Relaxed structures: Sb2S2Se

In Sb2S2Se, every Sb atom was replaced by As or Bi. Each began in the structure of Sb2S2Se, and the atoms and the lattice relaxed within its symmetry.

Sb2S2Se (R3m), relaxed in LDA (VASP):
{"group": "R3m", "cell": {"a": 3.905, "c": 26.888}, "sites": [["S", "3a", 0, 0, 0.2142], ["S", "3a", 0, 0, 0.9981], ["Sb", "3a", 0, 0, 0.3973], ["Sb", "3a", 0, 0, 0.6004], ["Se", "3a", 0, 0, 0.79]]}

Sb2S2Se (R3m), relaxed in r2SCAN+rVV10 (VASP):
{"group": "R3m", "cell": {"a": 3.937, "c": 28.153}, "sites": [["S", "3a", 0, 0, 0.0017], ["S", "3a", 0, 0, 0.7812], ["Sb", "3a", 0, 0, 0.3978], ["Sb", "3a", 0, 0, 0.6045], ["Se", "3a", 0, 0, 0.2148]]}

Sb2S2Se (R3m), relaxed in HSE06+D3(BJ) (VASP):
{"group": "R3m", "cell": {"a": 3.875, "c": 27.247}, "sites": [["S", "3a", 0, 0, 0.2164], ["S", "3a", 0, 0, 0.9982], ["Sb", "3a", 0, 0, 0.3965], ["Sb", "3a", 0, 0, 0.6011], ["Se", "3a", 0, 0, 0.7877]]}

Sb2S2Se (R3m), relaxed in PBEsol+D3(BJ) (SIESTA):
{"group": "R3m", "cell": {"a": 3.907, "c": 26.375}, "sites": [["S", "3a", 0, 0, 0.002], ["S", "3a", 0, 0, 0.7892], ["Sb", "3a", 0, 0, 0.4008], ["Sb", "3a", 0, 0, 0.6014], ["Se", "3a", 0, 0, 0.2066]]}

As2S2Se (R3m), unstable to distortion according to a learned potential, relaxed in rev-vdW-DF2 (Quantum ESPRESSO):
{"group": "R3m", "cell": {"a": 3.697, "c": 27.095}, "sites": [["As", "3a", 0, 0, 0.396], ["As", "3a", 0, 0, 0.606], ["S", "3a", 0, 0, 0.0018], ["S", "3a", 0, 0, 0.7793], ["Se", "3a", 0, 0, 0.2169]]}

As2S2Se (R3m), unstable to distortion according to a learned potential, relaxed in LDA (VASP):
{"group": "R3m", "cell": {"a": 3.636, "c": 26.168}, "sites": [["As", "3a", 0, 0, 0.3946], ["As", "3a", 0, 0, 0.6033], ["S", "3a", 0, 0, 0.2189], ["S", "3a", 0, 0, 0.9981], ["Se", "3a", 0, 0, 0.7852]]}

As2S2Se (R3m), unstable to distortion according to a learned potential, relaxed in r2SCAN+rVV10 (VASP):
{"group": "R3m", "cell": {"a": 3.664, "c": 27.326}, "sites": [["As", "3a", 0, 0, 0.393], ["As", "3a", 0, 0, 0.6049], ["S", "3a", 0, 0, 0.2227], ["S", "3a", 0, 0, 0.9983], ["Se", "3a", 0, 0, 0.7811]]}

As2S2Se (R3m), unstable to distortion according to a learned potential, relaxed in PBEsol+D3(BJ) (SIESTA):
{"group": "R3m", "cell": {"a": 3.649, "c": 25.603}, "sites": [["As", "3a", 0, 0, 0.3958], ["As", "3a", 0, 0, 0.602], ["S", "3a", 0, 0, 0.2155], ["S", "3a", 0, 0, 0.998], ["Se", "3a", 0, 0, 0.7887]]}

Bi2S2Se (R3m), relaxed in LDA (VASP):
{"group": "R3m", "cell": {"a": 4.024, "c": 27.215}, "sites": [["Bi", "3a", 0, 0, 0.4009], ["Bi", "3a", 0, 0, 0.6014], ["S", "3a", 0, 0, 0.0018], ["S", "3a", 0, 0, 0.7871], ["Se", "3a", 0, 0, 0.2089]]}

Bi2S2Se (R3m), relaxed in r2SCAN+rVV10 (VASP):
{"group": "R3m", "cell": {"a": 4.057, "c": 28.479}, "sites": [["Bi", "3a", 0, 0, 0.3968], ["Bi", "3a", 0, 0, 0.6009], ["S", "3a", 0, 0, 0.2177], ["S", "3a", 0, 0, 0.9983], ["Se", "3a", 0, 0, 0.7862]]}

Bi2S2Se (R3m), relaxed in HSE06+D3(BJ) (VASP):
{"group": "R3m", "cell": {"a": 4.005, "c": 27.513}, "sites": [["Bi", "3a", 0, 0, 0.3982], ["Bi", "3a", 0, 0, 0.5995], ["S", "3a", 0, 0, 0.215], ["S", "3a", 0, 0, 0.9982], ["Se", "3a", 0, 0, 0.7891]]}

Bi2S2Se (R3m), relaxed in PBEsol+D3(BJ) (SIESTA):
{"group": "R3m", "cell": {"a": 4.027, "c": 26.621}, "sites": [["Bi", "3a", 0, 0, 0.4021], ["Bi", "3a", 0, 0, 0.6001], ["S", "3a", 0, 0, 0.0019], ["S", "3a", 0, 0, 0.7905], ["Se", "3a", 0, 0, 0.2055]]}

As2S2Se (R3m), held on the lattice of Sb2S2Se, relaxed in r2SCAN+D3(BJ) (VASP):
{"group": "R3m", "cell": {"a": 3.93, "c": 28.086}, "sites": [["As", "3a", 0, 0, 0.3891], ["As", "3a", 0, 0, 0.6085], ["S", "3a", 0, 0, 0.2313], ["S", "3a", 0, 0, 0.9985], ["Se", "3a", 0, 0, 0.7726]]}

As2S2Se (R3m), held on the lattice of Sb2S2Se, relaxed in LDA (VASP):
{"group": "R3m", "cell": {"a": 3.905, "c": 26.887}, "sites": [["As", "3a", 0, 0, 0.3904], ["As", "3a", 0, 0, 0.607], ["S", "3a", 0, 0, 0.2279], ["S", "3a", 0, 0, 0.9984], ["Se", "3a", 0, 0, 0.7763]]}

As2S2Se (R3m), held on the lattice of Sb2S2Se, relaxed in r2SCAN+rVV10 (VASP):
{"group": "R3m", "cell": {"a": 3.937, "c": 28.149}, "sites": [["As", "3a", 0, 0, 0.3915], ["As", "3a", 0, 0, 0.6109], ["S", "3a", 0, 0, 0.0015], ["S", "3a", 0, 0, 0.7687], ["Se", "3a", 0, 0, 0.2275]]}

As2S2Se (R3m), held on the lattice of Sb2S2Se, relaxed in PBEsol+D3(BJ) (SIESTA):
{"group": "R3m", "cell": {"a": 3.908, "c": 26.366}, "sites": [["As", "3a", 0, 0, 0.395], ["As", "3a", 0, 0, 0.6075], ["S", "3a", 0, 0, 0.0018], ["S", "3a", 0, 0, 0.7768], ["Se", "3a", 0, 0, 0.2189]]}
